Relaxed structures: MgAlB4

One point defect at a time was put into MgAlB4: B vacancy; Mg vacancy; Al vacancy. The perfect cell has 24 atoms. Its lattice was held, and the atoms relaxed.

A neutral B vacancy in MgAlB4 (Immm), 24-atom cell, relaxed in r2SCAN (VASP):
23
Lattice="-3.0394 -5.2484 0 -3.0394 5.2484 0 -3.0394 0 -6.66" pbc="T T T"
Mg -7.568 -2.648 -6.636
Mg -4.59 -2.648 -6.636
B -7.483 0.774 -5.06
B -4.675 0.774 -5.06
B -7.616 -0.915 -4.975
B -4.542 -0.915 -4.975
B -6.079 1.75 -5.016
B -6.079 3.471 -4.981
B -6.079 -1.669 -4.915
Mg -3.039 0.065 -3.38
Al -4.573 -2.606 -3.294
Mg -6.079 0.028 -3.279
Al -4.545 2.642 -3.294
B -3.039 -3.481 -1.66
B -4.558 -0.859 -1.669
B -1.52 -0.859 -1.669
B -4.556 0.892 -1.687
B -1.523 0.892 -1.687
B -3.039 1.771 -1.661
B -3.039 -1.736 -1.649
B -3.039 3.521 -1.628
Al -3.039 -0.006 -0.11
Al -3.039 -5.236 -0.002

A neutral B vacancy in MgAlB4 (Immm), 24-atom cell, relaxed in PBEsol (GPAW):
23
Lattice="-3.0416 -5.2513 0 -3.0416 5.2513 0 -3.0416 0 -6.6538" pbc="T T T"
Mg -7.572 -2.647 -6.63
Mg -4.594 -2.647 -6.63
B -7.621 -0.911 -4.973
B -4.546 -0.911 -4.973
B -7.492 0.782 -5.049
B -4.675 0.782 -5.049
B -6.083 1.756 -5.01
B -6.083 3.479 -4.977
B -6.083 -1.672 -4.912
Mg -3.042 0.062 -3.373
Al -4.577 -2.615 -3.299
Mg -6.083 0.024 -3.276
Al -4.547 2.636 -3.299
B -3.042 -3.485 -1.661
B -3.042 -1.739 -1.652
B -4.562 -0.862 -1.666
B -1.522 -0.862 -1.666
B -4.559 0.89 -1.683
B -1.524 0.89 -1.683
B -3.042 1.77 -1.657
B -3.042 3.521 -1.627
Al -3.042 -0.007 -0.103
Al -3.042 -5.238 -0.002

A neutral Mg vacancy in MgAlB4 (Immm), 24-atom cell, relaxed in r2SCAN (VASP):
{"group": "Fmmm", "cell": {"a": 6.079, "b": 10.497, "c": 13.32}, "sites": [["Al", "8e", 0.25, 0.25, 0], ["Al", "8i", 0, 0, 0.244], ["B", "16m", 0, 0.1659, 0.3736], ["B", "16m", 0, 0.1664, 0.1231], ["B", "32p", 0.2482, 0.0827, 0.1233], ["Mg", "4b", 0, 0, 0.5], ["Mg", "8f", 0.25, 0.25, 0.25]]}

A neutral Mg vacancy in MgAlB4 (Immm), 24-atom cell, relaxed in PBEsol (GPAW):
{"group": "Fmmm", "cell": {"a": 6.083, "b": 10.503, "c": 13.308}, "sites": [["Al", "8e", 0.25, 0.25, 0], ["Al", "8i", 0, 0, 0.2447], ["B", "16m", 0, 0.1658, 0.3737], ["B", "16m", 0, 0.1664, 0.1228], ["B", "32p", 0.2481, 0.0827, 0.1232], ["Mg", "4b", 0, 0, 0.5], ["Mg", "8f", 0.25, 0.25, 0.25]]}

A neutral Al vacancy in MgAlB4 (Immm), 24-atom cell, relaxed in r2SCAN (VASP):
{"group": "Fmmm", "cell": {"a": 6.079, "b": 10.497, "c": 13.32}, "sites": [["Al", "4b", 0, 0, 0.5], ["Al", "8f", 0.25, 0.25, 0.25], ["B", "16m", 0, 0.1668, 0.1266], ["B", "16m", 0, 0.1671, 0.3723], ["B", "32p", 0.2498, 0.0834, 0.1269], ["Mg", "8e", 0.25, 0.25, 0], ["Mg", "8i", 0, 0, 0.2471]]}

A neutral Al vacancy in MgAlB4 (Immm), 24-atom cell, relaxed in PBEsol (GPAW):
{"group": "Fmmm", "cell": {"a": 6.083, "b": 10.503, "c": 13.308}, "sites": [["Al", "4b", 0, 0, 0.5], ["Al", "8f", 0.25, 0.25, 0.25], ["B", "16m", 0, 0.1667, 0.1264], ["B", "16m", 0, 0.1671, 0.3723], ["B", "32p", 0.2498, "1/12", 0.1265], ["Mg", "8e", 0.25, 0.25, 0], ["Mg", "8i", 0, 0, 0.2473]]}
